Relaxed structures from a DFT study of Zn on Ta's site in Ta3N5 (Cmcm)

They can include metastable forms and reference structures, such as a clean host or a free molecule. Learned potentials proposed many of the starting structures, and made any amorphous part.

A periodic cell (N50Ta29Zn, charge +1), relaxed in r2SCAN:
80
Lattice="0 -10.2616 0 0 0 10.2984 -9.6807 -5.1308 0" pbc="T T T"
Ta -7.691 -11.645 0.599
Ta -3.86 -11.621 0.639
Ta -9.671 -6.751 0.551
Ta -5.799 -6.494 0.631
Ta -1.97 -6.513 0.605
N -9.677 -12.336 0.704
N -5.791 -12.228 0.758
N -7.725 -7.083 0.804
N -3.877 -7.104 0.759
N -1.945 -1.958 0.797
N -7.74 -9.799 1.217
N -3.882 -9.773 1.238
N -1.941 -4.667 1.217
N -5.794 -4.642 1.232
N -9.677 -15.185 1.926
N -7.721 -12.665 2.574
Ta -7.747 -8.284 2.589
Ta -3.905 -8.236 2.587
Ta -0.002 -8.015 2.617
N -9.679 -7.718 2.557
N -5.797 -7.565 2.578
N -1.951 -7.517 2.576
Ta -1.946 -3.156 2.588
Ta -5.785 -3.107 2.587
N -3.874 -2.435 2.578
N -0.005 -10.034 3.189
N -3.859 -9.773 3.925
N -5.798 -4.64 3.926
N -7.692 -9.782 3.961
N -1.969 -4.653 3.96
N -9.675 -12.17 4.351
N -5.792 -12.23 4.393
N -7.734 -7.07 4.354
N -3.879 -7.102 4.392
N -1.936 -1.947 4.362
Ta -3.864 -11.617 4.536
Ta -5.803 -6.485 4.541
Ta -7.727 -11.664 4.573
Ta -1.94 -6.534 4.57
Ta -9.674 -6.683 4.672
Ta -7.694 -8.91 5.773
Ta -3.837 -8.876 5.768
Ta -1.974 -3.778 5.77
Ta -5.824 -3.747 5.769
N -7.712 -13.374 5.922
N -9.672 -8.283 5.887
N -5.806 -8.275 5.923
N -1.95 -8.242 5.927
N -3.857 -3.15 5.926
Zn -9.67 -13.971 6.021
N -9.666 -5.626 6.289
N -7.704 -10.727 6.41
N -3.84 -10.735 6.375
N -5.832 -5.604 6.379
N -1.975 -5.596 6.41
N -5.761 -12.944 7.739
Ta -7.656 -12.29 7.681
Ta -3.824 -12.249 7.725
N -7.781 -7.795 7.742
N -3.905 -7.823 7.746
Ta -2 -7.156 7.683
Ta -5.83 -7.123 7.723
Ta -9.665 -6.992 7.711
N -1.881 -2.656 7.742
N -9.675 -12.875 7.829
N -7.694 -10.75 9.072
N -3.871 -10.743 9.084
N -5.784 -5.611 9.081
N -1.971 -5.618 9.074
N -9.674 -5.546 9.244
N -7.702 -13.437 9.546
Ta -0.002 -8.71 9.486
N -5.824 -8.283 9.546
N -1.967 -8.308 9.547
N -3.849 -3.157 9.544
N -9.673 -8.291 9.594
Ta -7.715 -8.925 9.666
Ta -3.896 -8.897 9.685
Ta -5.783 -3.768 9.685
Ta -1.966 -3.789 9.663

A periodic cell (N50Ta29Zn, charge -2, atomic moments summing to 0.7 μB), relaxed in r2SCAN:
80
Lattice="0 -10.2616 0 0 0 10.2984 -9.6807 -5.1308 0" pbc="T T T"
Ta -7.731 -11.634 0.608
Ta -3.861 -11.633 0.617
Ta -9.676 -6.498 0.622
Ta -5.81 -6.504 0.618
Ta -1.938 -6.503 0.609
N 0 -7.082 0.732
N -5.796 -12.231 0.753
N -7.748 -7.097 0.765
N -3.884 -7.101 0.753
N -1.933 -1.968 0.763
N -7.746 -9.784 1.224
N -3.888 -9.782 1.227
N -0.001 -9.78 1.249
N -5.799 -4.651 1.225
N -1.938 -4.652 1.223
N -7.722 -12.683 2.556
Ta -7.763 -8.259 2.578
Ta -3.892 -8.246 2.573
Ta -0.011 -8.198 2.58
N -5.816 -7.565 2.567
N -1.961 -7.555 2.556
Ta -5.811 -3.113 2.577
Ta -1.937 -3.127 2.579
N -0.002 -2.474 2.56
N -3.867 -2.43 2.569
N -9.678 -14.929 3.783
N -7.725 -9.789 3.931
N -3.865 -9.782 3.921
N -1.95 -4.658 3.929
N -5.81 -4.649 3.92
N -0.001 -7.03 4.292
N -5.799 -12.236 4.381
N -7.747 -7.098 4.375
N -3.884 -7.101 4.376
N -1.932 -1.969 4.38
Ta -3.858 -11.631 4.537
Ta -5.817 -6.496 4.541
Ta -7.758 -11.672 4.551
Ta -9.677 -6.47 4.572
Ta -1.925 -6.54 4.553
Ta -7.739 -8.91 5.755
Ta -3.83 -8.874 5.766
Ta -1.934 -3.777 5.752
Ta -5.848 -3.741 5.771
N -7.735 -13.38 5.913
Zn -0.001 -8.923 5.883
N -9.677 -8.354 5.909
N -5.8 -8.285 5.91
N -1.944 -8.246 5.913
N -3.872 -3.157 5.911
N -9.674 -5.682 6.345
N -7.721 -10.742 6.388
N -3.841 -10.742 6.373
N -5.838 -5.611 6.374
N -1.955 -5.61 6.387
N -5.793 -12.969 7.732
Ta -7.749 -12.303 7.697
Ta -3.854 -12.285 7.709
N -7.742 -7.836 7.727
N -3.884 -7.844 7.741
Ta -5.808 -7.155 7.714
Ta -1.914 -7.172 7.7
Ta -9.672 -7.117 7.686
N -1.929 -2.697 7.726
N -9.678 -12.88 7.865
N -7.724 -10.743 9.07
N -3.873 -10.747 9.07
N -9.676 -5.605 9.082
N -5.799 -5.615 9.07
N -1.956 -5.613 9.069
N -5.819 -8.289 9.543
N -3.86 -3.159 9.54
N 0.001 -3.159 9.544
N -7.722 -13.433 9.555
N -1.955 -8.305 9.555
Ta -7.756 -8.898 9.668
Ta -3.886 -8.894 9.671
Ta -0.004 -8.865 9.659
Ta -5.803 -3.764 9.675
Ta -1.934 -3.768 9.668

A periodic cell (N50Ta29Zn, atomic moments summing to 0.7 μB), relaxed in r2SCAN:
80
Lattice="0 -10.2616 0 0 0 10.2984 -9.6807 -5.1308 0" pbc="T T T"
Ta -7.706 -11.636 0.599
Ta -3.858 -11.618 0.633
Ta -9.674 -6.64 0.586
Ta -5.81 -6.488 0.626
Ta -1.964 -6.503 0.603
N 0 -7.205 0.702
N -5.796 -12.216 0.756
N -7.733 -7.098 0.786
N -3.881 -7.09 0.756
N -1.943 -1.971 0.78
N -7.761 -9.793 1.218
N -3.881 -9.765 1.232
N -1.927 -4.66 1.217
N -5.803 -4.633 1.229
N -9.677 -15.164 1.832
N -7.729 -12.638 2.571
Ta -7.758 -8.274 2.584
Ta -3.899 -8.225 2.583
Ta -0.007 -8.08 2.609
N -5.803 -7.556 2.573
N -1.951 -7.495 2.57
Ta -5.8 -3.094 2.586
Ta -1.939 -3.142 2.582
N -0.002 -2.573 2.553
N -3.877 -2.422 2.576
N -9.678 -15.158 3.204
N -7.732 -9.784 3.948
N -3.866 -9.763 3.921
N -1.94 -4.652 3.946
N -5.804 -4.631 3.923
N -5.798 -12.216 4.389
N -7.744 -7.076 4.357
N -3.882 -7.088 4.386
N -0.001 -7.103 4.377
N -1.934 -1.948 4.363
Ta -3.862 -11.611 4.533
Ta -5.814 -6.48 4.536
Ta -7.746 -11.665 4.565
Ta -9.677 -6.554 4.611
Ta -1.932 -6.532 4.561
Ta -7.724 -8.892 5.756
Ta -3.847 -8.867 5.765
Ta -1.951 -3.757 5.752
Ta -5.825 -3.734 5.769
N -7.705 -13.369 5.934
N -9.676 -8.256 5.876
N -5.815 -8.268 5.918
N -1.97 -8.236 5.935
N -3.856 -3.14 5.919
Zn -9.679 -13.947 6.003
N -9.673 -5.603 6.282
N -7.713 -10.714 6.399
N -3.841 -10.726 6.373
N -5.835 -5.594 6.374
N -1.972 -5.581 6.397
N -5.761 -12.928 7.739
Ta -7.662 -12.27 7.679
Ta -3.828 -12.246 7.719
N -7.78 -7.788 7.734
N -3.913 -7.807 7.746
Ta -5.836 -7.12 7.717
Ta -2.004 -7.137 7.68
Ta -9.671 -7.012 7.684
N -1.891 -2.649 7.734
N -9.679 -12.85 7.829
N -7.705 -10.735 9.072
N -3.869 -10.731 9.082
N -5.795 -5.601 9.078
N -1.969 -5.604 9.071
N -9.678 -5.533 9.217
N -7.705 -13.427 9.537
Ta -0.005 -8.706 9.485
N -5.831 -8.275 9.541
N -1.972 -8.297 9.536
N -3.849 -3.149 9.54
N -9.678 -8.255 9.571
Ta -7.742 -8.899 9.672
Ta -3.903 -8.883 9.681
Ta -5.785 -3.755 9.682
Ta -1.948 -3.767 9.668

A periodic cell (N50Ta29Zn, charge +1), relaxed in r2SCAN:
80
Lattice="0 -10.2616 0 0 0 10.2984 -9.6807 -5.1308 0" pbc="T T T"
Ta -7.692 -11.669 0.606
Ta -3.863 -11.633 0.639
Ta -5.807 -6.506 0.643
Ta -1.976 -6.535 0.613
N 0.001 -7.097 0.729
Ta -9.675 -6.501 0.671
N -5.792 -12.249 0.772
N -7.752 -7.109 0.768
N -3.885 -7.119 0.768
N -1.929 -1.98 0.77
N -7.718 -9.821 1.239
N -3.865 -9.794 1.246
N 0 -9.777 1.22
N -5.815 -4.663 1.242
N -1.977 -4.688 1.239
Ta -7.674 -8.327 2.55
Ta -0.008 -8.147 2.473
N -0.001 -2.551 2.498
N -7.736 -12.709 2.565
Ta -3.881 -8.267 2.59
N -5.798 -7.599 2.563
N -1.945 -7.576 2.561
Ta -2.023 -3.193 2.551
Ta -5.822 -3.138 2.59
N -3.885 -2.464 2.573
N -9.677 -15.102 3.822
N -3.875 -9.787 3.943
N -5.816 -4.657 3.941
N -7.705 -9.789 3.963
N -1.957 -4.657 3.96
N -0.001 -7.112 4.301
N -5.806 -12.235 4.379
N -7.717 -7.114 4.353
N -3.875 -7.097 4.37
Ta -9.679 -6.844 4.35
N -1.963 -1.979 4.362
Ta -3.89 -11.635 4.549
Ta -7.758 -11.676 4.57
Ta -5.787 -6.502 4.562
Ta -1.919 -6.543 4.57
N -9.672 -15.184 5.086
Ta -7.716 -8.898 5.781
Ta -3.855 -8.89 5.786
Ta -5.822 -3.758 5.786
Ta -1.962 -3.765 5.779
N -5.816 -8.29 5.933
N -3.858 -3.166 5.933
N -7.663 -13.34 5.955
Zn -0.001 -8.403 6.042
N -2.017 -8.209 5.955
N -9.675 -8.144 5.961
N -3.854 -10.754 6.386
N -7.809 -10.722 6.405
N -5.824 -5.624 6.39
N -1.881 -5.589 6.403
Ta -7.696 -12.275 7.727
Ta -3.866 -12.275 7.742
Ta -5.8 -7.148 7.75
Ta -1.969 -7.141 7.731
N -5.769 -12.973 7.771
N -7.73 -7.853 7.78
N -3.905 -7.842 7.781
N -1.943 -2.712 7.774
N -9.679 -12.797 7.903
Ta -9.675 -7.308 7.957
N -9.677 -5.638 8.976
N -7.621 -10.751 9.09
N -3.868 -10.758 9.094
N -5.809 -5.628 9.094
N -2.044 -5.62 9.093
N -7.732 -13.438 9.56
Ta -0.005 -8.87 9.619
N -9.679 -8.369 9.577
N -5.797 -8.301 9.582
N -1.945 -8.313 9.56
N -3.882 -3.169 9.578
Ta -7.668 -8.925 9.698
Ta -3.873 -8.908 9.691
Ta -5.813 -3.779 9.687
Ta -2.018 -3.792 9.7

A periodic cell (N100Ta59Zn, charge -3), relaxed in r2SCAN:
160
Lattice="5.8084 -5.1308 10.2984 5.8084 -5.1308 -10.2984 13.553 5.1308 0" pbc="T T T"
Ta 15.491 -1.36 -9.685
N 13.556 -1.961 -9.547
N 5.805 -4.641 -9.128
Ta 9.68 -3.108 -7.727
Ta 13.557 -3.098 -7.731
N 11.626 -2.415 -7.732
N 15.491 -2.418 -7.729
N 5.806 -4.651 -6.49
N 9.671 -4.64 -6.383
N 13.545 -4.637 -6.381
N 15.501 0.488 -6.381
N 9.689 -1.968 -5.924
N 13.558 -1.96 -5.913
N 17.432 -1.967 -5.914
N 21.287 -1.966 -5.915
Ta 9.665 -6.483 -5.766
Ta 11.613 -1.371 -5.766
Ta 15.502 -1.353 -5.762
Ta 19.361 -1.269 -5.751
Ta 7.713 -1.395 -5.749
Zn 5.808 -3.845 -4.468
Ta 17.434 -3.758 -4.538
Ta 9.623 -3.728 -4.533
Ta 13.545 -3.747 -4.537
Ta 15.552 1.401 -4.533
N 15.484 -3.153 -4.394
N 19.36 -3.248 -4.38
N 3.886 -3.095 -4.397
N 7.735 -3.095 -4.397
N 11.609 -3.149 -4.394
N 13.565 1.976 -4.399
N 9.639 -5.6 -3.93
N 13.548 -5.601 -3.93
N 19.365 -0.585 -3.912
N 7.738 -0.46 -3.908
N 11.622 -0.477 -3.921
N 15.529 -0.472 -3.926
N 11.615 -7.809 -2.59
Ta 9.674 -7.137 -2.587
Ta 13.556 -7.139 -2.578
N 9.688 -2.714 -2.57
N 13.554 -2.698 -2.578
N 17.417 -2.715 -2.575
N 21.302 -2.715 -2.576
Ta 3.909 -2.029 -2.605
Ta 7.719 -2.03 -2.604
Ta 11.612 -2.026 -2.58
Ta 15.497 -2.012 -2.587
Ta 19.362 -2 -2.628
N 11.62 2.424 -2.58
N 15.486 2.417 -2.572
Ta 13.567 3.104 -2.584
N 5.812 -2.586 -2.427
N 9.683 -5.61 -1.231
N 13.562 -5.606 -1.232
N 17.431 -5.609 -1.231
N 21.302 -5.61 -1.231
N 3.848 -0.475 -1.224
N 7.772 -0.475 -1.221
N 11.614 -0.484 -1.228
N 15.483 -0.481 -1.229
N 19.361 -0.477 -1.212
N 9.678 -8.284 -0.771
N 13.554 -8.284 -0.772
N 11.625 -3.156 -0.757
N 15.489 -3.153 -0.762
N 9.685 1.973 -0.765
N 13.549 1.969 -0.766
N 3.859 -3.162 -0.748
N 7.763 -3.16 -0.745
N 19.359 -3.175 -0.733
Ta 11.612 -8.89 -0.63
Ta 9.683 -3.764 -0.62
Ta 13.56 -3.76 -0.617
Ta 17.438 -3.752 -0.625
Ta 5.811 -3.741 -0.646
Ta 21.284 -3.75 -0.625
Ta 7.75 1.368 -0.625
Ta 11.619 1.368 -0.62
Ta 15.491 1.373 -0.624
Ta 9.694 -6.505 0.622
Ta 13.542 -6.505 0.624
Ta 17.423 -6.494 0.612
Ta 3.87 -1.364 0.605
Ta 7.751 -1.364 0.607
Ta 11.619 -1.37 0.619
Ta 15.487 -1.363 0.615
Ta 19.363 -1.352 0.61
Ta 13.552 3.772 0.604
N 11.619 -7.083 0.728
N 15.495 -7.095 0.749
N 5.811 -1.952 0.759
N 9.686 -1.965 0.767
N 13.555 -1.966 0.765
N 17.422 -1.965 0.759
N 21.295 -1.966 0.753
N 11.615 3.165 0.752
N 15.486 3.167 0.756
N 5.806 -4.639 1.238
N 9.691 -4.648 1.227
N 13.554 -4.646 1.224
N 17.417 -4.646 1.226
N 21.296 -4.647 1.223
N 3.882 0.488 1.221
N 7.749 0.492 1.226
N 11.618 0.485 1.221
N 15.481 0.486 1.223
N 13.551 2.68 2.547
Ta 11.615 -8.255 2.621
N 9.667 -7.568 2.556
N 13.572 -7.566 2.554
Ta 5.799 -3.106 2.562
Ta 9.672 -3.12 2.585
Ta 13.557 -3.12 2.587
Ta 17.428 -3.11 2.57
Ta 21.299 -3.11 2.572
N 3.869 -2.424 2.571
N 7.743 -2.423 2.575
N 11.618 -2.437 2.576
N 15.492 -2.425 2.573
N 19.356 -2.429 2.573
Ta 11.628 2.032 2.576
Ta 15.473 2.032 2.575
N 5.809 -4.641 3.923
N 9.631 -4.633 3.933
N 13.603 -4.633 3.932
N 17.431 -4.646 3.922
N 11.606 0.486 3.913
N 15.501 0.485 3.915
N 11.619 -6.918 4.234
N 5.802 -1.954 4.386
N 17.429 -1.967 4.384
N 21.295 -1.969 4.374
N 9.677 -1.946 4.381
N 13.555 -1.945 4.383
Ta 9.715 -6.525 4.549
Ta 7.736 -1.358 4.527
Ta 11.613 -1.361 4.527
Ta 15.495 -1.362 4.529
Ta 19.371 -1.369 4.528
Ta 5.806 -3.756 5.759
Ta 9.678 -3.763 5.751
Ta 13.563 -3.764 5.752
Ta 17.443 -3.758 5.762
Ta 15.481 1.373 5.761
N 3.875 -3.154 5.902
N 11.62 -3.158 5.904
N 15.498 -3.157 5.907
N 7.743 -3.149 5.906
N 9.696 -5.59 6.389
N 11.596 -0.485 6.368
N 15.517 -0.485 6.37
N 19.367 -0.477 6.37
N 9.681 -2.683 7.722
N 13.558 -2.684 7.723
Ta 11.62 -2.016 7.717
Ta 15.496 -2.016 7.719
N 19.363 -0.483 9.045
N 11.62 -3.16 9.529
Ta 9.68 -3.762 9.673

A periodic cell (N100Ta59Zn, charge -1), relaxed in r2SCAN:
160
Lattice="5.8084 -5.1308 10.2984 5.8084 -5.1308 -10.2984 13.553 5.1308 0" pbc="T T T"
Ta 15.486 -1.36 -9.676
N 13.552 -1.963 -9.543
N 5.799 -4.884 -8.563
Ta 9.687 -3.095 -7.725
Ta 13.553 -3.105 -7.73
N 11.616 -2.413 -7.73
N 15.469 -2.414 -7.729
N 5.803 -4.902 -7.1
N 9.679 -4.636 -6.388
N 13.547 -4.646 -6.382
N 15.49 0.501 -6.379
N 9.685 -1.964 -5.913
N 13.554 -1.966 -5.912
N 17.418 -1.976 -5.944
N 21.305 -1.976 -5.945
Ta 9.675 -6.485 -5.792
Ta 11.623 -1.368 -5.761
Ta 15.498 -1.352 -5.78
Ta 19.36 -1.331 -5.79
Ta 7.728 -1.414 -5.73
Ta 17.425 -3.758 -4.555
Ta 9.653 -3.735 -4.531
Ta 13.553 -3.75 -4.541
N 19.362 -3.154 -4.46
Ta 15.523 1.39 -4.518
N 15.49 -3.158 -4.402
N 3.835 -3.113 -4.353
N 7.783 -3.112 -4.364
N 11.624 -3.147 -4.392
Zn 5.808 -3.699 -4.258
N 13.553 2.007 -4.349
N 19.353 -0.498 -4.075
N 9.649 -5.61 -3.939
N 13.57 -5.61 -3.934
N 7.758 -0.47 -3.9
N 11.627 -0.476 -3.919
N 15.507 -0.479 -3.931
Ta 19.345 -1.93 -2.664
N 11.615 -7.829 -2.555
Ta 9.613 -7.116 -2.609
Ta 13.623 -7.127 -2.593
N 9.713 -2.71 -2.552
N 13.566 -2.711 -2.578
N 17.435 -2.682 -2.605
N 21.271 -2.661 -2.612
Ta 3.872 -2.024 -2.583
Ta 7.761 -2.03 -2.589
Ta 11.632 -2.023 -2.576
Ta 15.498 -2.008 -2.593
N 11.621 2.447 -2.561
Ta 13.551 3.147 -2.562
N 15.458 2.452 -2.536
N 5.815 -2.594 -2.433
N 19.357 -0.448 -1.261
N 9.681 -5.612 -1.234
N 13.572 -5.614 -1.234
N 17.443 -5.605 -1.233
N 21.281 -5.607 -1.229
N 3.858 -0.476 -1.212
N 7.793 -0.48 -1.213
N 11.633 -0.49 -1.228
N 15.473 -0.484 -1.233
Ta 11.608 -8.753 -0.812
N 9.646 -8.294 -0.788
N 13.574 -8.296 -0.777
N 11.642 -3.167 -0.756
N 15.505 -3.163 -0.774
N 19.358 -3.138 -0.803
N 9.679 1.978 -0.765
Ta 5.816 -3.706 -0.658
N 3.856 -3.161 -0.745
N 7.777 -3.164 -0.74
N 13.54 1.988 -0.729
Ta 9.701 -3.76 -0.62
Ta 13.571 -3.763 -0.621
Ta 21.263 -3.753 -0.631
Ta 17.447 -3.748 -0.635
Ta 7.753 1.363 -0.62
Ta 11.606 1.361 -0.614
Ta 15.489 1.37 -0.618
Ta 9.657 -6.512 0.606
Ta 13.577 -6.513 0.611
Ta 17.437 -6.487 0.608
Ta 3.869 -1.368 0.622
Ta 7.767 -1.369 0.615
Ta 11.629 -1.383 0.614
Ta 15.493 -1.378 0.606
Ta 19.354 -1.339 0.577
Ta 13.546 3.698 0.649
N 11.614 -7.224 0.693
N 15.497 -7.084 0.747
N 21.286 -1.953 0.741
N 5.821 -1.961 0.754
N 9.699 -1.984 0.769
N 13.565 -1.986 0.765
N 17.434 -1.968 0.752
N 11.592 3.138 0.768
N 15.501 3.142 0.771
N 9.717 -4.67 1.227
N 13.544 -4.667 1.222
N 5.806 -4.647 1.231
N 17.447 -4.637 1.217
N 21.285 -4.629 1.215
N 3.878 0.495 1.226
N 7.748 0.486 1.229
N 11.586 0.462 1.217
N 15.512 0.462 1.218
Ta 5.812 -3.117 2.546
N 13.55 2.531 2.536
Ta 11.611 -8.135 2.595
N 9.659 -7.502 2.56
N 13.568 -7.505 2.559
Ta 9.691 -3.135 2.582
Ta 13.559 -3.136 2.585
Ta 17.436 -3.111 2.571
Ta 21.284 -3.094 2.575
N 11.628 -2.452 2.576
N 3.895 -2.424 2.569
N 7.756 -2.442 2.574
N 15.501 -2.447 2.574
N 19.365 -2.407 2.579
Ta 11.605 1.996 2.569
Ta 15.493 1.997 2.565
N 5.812 -4.657 3.932
N 9.693 -4.663 3.934
N 13.545 -4.661 3.935
N 17.445 -4.641 3.928
N 11.578 0.466 3.916
N 15.534 0.467 3.917
N 11.616 -7.141 4.373
N 5.813 -1.965 4.388
N 9.684 -1.97 4.381
N 13.561 -1.965 4.381
N 17.434 -1.972 4.394
N 21.295 -1.966 4.396
Ta 7.744 -1.366 4.516
Ta 11.619 -1.378 4.529
Ta 15.495 -1.379 4.532
Ta 9.698 -6.545 4.572
Ta 19.365 -1.385 4.553
Ta 5.811 -3.755 5.717
Ta 9.688 -3.775 5.745
Ta 15.488 1.371 5.737
Ta 13.561 -3.776 5.755
Ta 17.435 -3.758 5.773
N 3.879 -3.159 5.91
N 7.745 -3.16 5.917
N 11.623 -3.166 5.91
N 15.499 -3.162 5.912
N 9.68 -5.597 6.399
N 11.64 -0.479 6.367
N 15.482 -0.475 6.37
N 19.363 -0.457 6.411
N 9.7 -2.669 7.717
N 13.562 -2.692 7.721
Ta 11.646 -2.008 7.717
Ta 15.492 -2.008 7.724
N 19.352 -0.426 9.225
N 11.626 -3.157 9.53
Ta 9.698 -3.769 9.68

A periodic cell (N100Ta59Zn, charge +1), relaxed in r2SCAN:
160
Lattice="5.8084 -5.1308 10.2984 5.8084 -5.1308 -10.2984 13.553 5.1308 0" pbc="T T T"
Ta 15.464 -1.354 -9.669
N 13.543 -1.965 -9.542
N 5.803 -4.939 -8.37
Ta 9.696 -3.089 -7.726
Ta 13.547 -3.107 -7.729
N 11.614 -2.408 -7.728
N 15.46 -2.416 -7.725
N 5.799 -4.914 -7.116
N 9.678 -4.633 -6.39
N 13.54 -4.643 -6.38
N 15.492 0.504 -6.375
N 21.314 -1.957 -5.951
N 9.682 -1.966 -5.913
N 13.545 -1.965 -5.907
N 17.403 -1.961 -5.947
Ta 9.691 -6.476 -5.796
Ta 11.616 -1.364 -5.758
Ta 15.474 -1.347 -5.776
Ta 7.739 -1.394 -5.708
Ta 19.357 -1.576 -5.643
Ta 17.378 -3.791 -4.532
Ta 9.633 -3.731 -4.531
Ta 13.534 -3.75 -4.541
N 19.36 -3.202 -4.454
Ta 15.536 1.389 -4.516
N 15.478 -3.16 -4.402
N 3.857 -3.116 -4.357
N 7.754 -3.109 -4.372
N 11.61 -3.148 -4.392
N 13.56 2.014 -4.347
Zn 5.812 -3.735 -4.189
N 19.347 -0.526 -4.059
N 9.636 -5.606 -3.943
N 13.573 -5.606 -3.935
N 7.771 -0.46 -3.894
N 11.627 -0.474 -3.915
N 15.495 -0.479 -3.928
N 11.612 -7.797 -2.585
Ta 9.595 -7.1 -2.612
Ta 13.635 -7.114 -2.601
N 9.702 -2.715 -2.555
N 13.561 -2.709 -2.578
N 17.431 -2.691 -2.605
N 21.263 -2.665 -2.612
Ta 3.876 -2.013 -2.579
Ta 7.757 -2.023 -2.582
Ta 11.624 -2.029 -2.584
Ta 15.494 -2.011 -2.592
Ta 19.338 -1.925 -2.604
Ta 13.555 3.163 -2.599
N 11.631 2.45 -2.545
N 15.462 2.456 -2.529
N 5.814 -2.588 -2.412
N 19.357 -0.447 -1.25
N 9.665 -5.609 -1.232
N 13.585 -5.606 -1.232
N 17.444 -5.604 -1.23
N 21.264 -5.609 -1.223
N 3.87 -0.475 -1.207
N 7.788 -0.481 -1.208
N 11.61 -0.492 -1.23
N 15.5 -0.484 -1.236
Ta 11.606 -8.731 -0.87
N 9.644 -8.301 -0.793
N 13.57 -8.3 -0.785
N 11.639 -3.154 -0.753
N 15.501 -3.147 -0.766
N 19.354 -3.138 -0.786
N 9.675 1.975 -0.753
N 3.863 -3.157 -0.733
N 7.78 -3.162 -0.734
N 13.544 1.962 -0.711
Ta 9.7 -3.753 -0.615
Ta 13.567 -3.751 -0.618
Ta 21.262 -3.756 -0.628
Ta 5.829 -3.699 -0.641
Ta 17.44 -3.749 -0.629
Ta 11.569 1.334 -0.625
Ta 15.532 1.345 -0.63
Ta 7.741 1.359 -0.616
Ta 9.648 -6.507 0.592
Ta 13.582 -6.505 0.593
Ta 17.432 -6.483 0.612
Ta 3.889 -1.356 0.629
Ta 7.773 -1.367 0.623
Ta 11.628 -1.389 0.626
Ta 15.494 -1.381 0.619
Ta 19.349 -1.341 0.599
Ta 13.546 3.512 0.555
N 11.612 -7.233 0.677
N 15.493 -7.082 0.747
N 21.284 -1.954 0.747
N 5.829 -1.964 0.761
N 9.7 -1.99 0.774
N 13.565 -1.982 0.768
N 17.431 -1.967 0.759
N 11.584 3.179 0.788
N 15.51 3.188 0.794
N 9.728 -4.676 1.229
N 13.532 -4.667 1.224
N 5.806 -4.646 1.239
N 17.436 -4.635 1.222
N 21.28 -4.626 1.221
N 3.882 0.501 1.228
N 7.748 0.487 1.231
N 11.576 0.471 1.212
N 15.52 0.475 1.211
N 13.548 2.531 2.539
Ta 11.613 -8.029 2.607
N 9.66 -7.533 2.559
N 13.565 -7.53 2.555
Ta 5.819 -3.119 2.552
Ta 9.689 -3.14 2.585
Ta 13.559 -3.138 2.589
Ta 17.432 -3.114 2.574
Ta 21.276 -3.092 2.577
N 3.902 -2.425 2.575
N 7.759 -2.441 2.58
N 11.629 -2.444 2.58
N 15.499 -2.434 2.578
N 19.36 -2.402 2.582
Ta 11.59 1.994 2.575
Ta 15.506 1.997 2.571
N 5.817 -4.657 3.938
N 9.674 -4.659 3.939
N 13.567 -4.651 3.94
N 17.439 -4.637 3.935
N 11.569 0.47 3.928
N 15.543 0.471 3.929
N 11.615 -7.047 4.343
N 5.818 -1.965 4.396
N 9.687 -1.972 4.382
N 13.564 -1.961 4.386
N 17.437 -1.972 4.396
N 21.293 -1.969 4.396
Ta 7.752 -1.361 4.513
Ta 11.62 -1.386 4.524
Ta 15.499 -1.388 4.527
Ta 19.364 -1.387 4.546
Ta 9.686 -6.529 4.593
Ta 9.691 -3.763 5.747
Ta 5.824 -3.742 5.71
Ta 13.566 -3.761 5.761
Ta 17.436 -3.757 5.776
Ta 15.533 1.337 5.757
N 3.884 -3.162 5.911
N 7.75 -3.155 5.919
N 11.627 -3.158 5.912
N 15.506 -3.149 5.918
N 9.671 -5.59 6.404
N 11.614 -0.488 6.376
N 15.511 -0.484 6.382
N 19.368 -0.449 6.421
N 9.702 -2.67 7.719
N 13.566 -2.694 7.728
Ta 11.648 -2.014 7.73
Ta 15.496 -2.013 7.737
N 19.353 -0.418 9.275
N 11.622 -3.156 9.535
Ta 9.694 -3.766 9.678
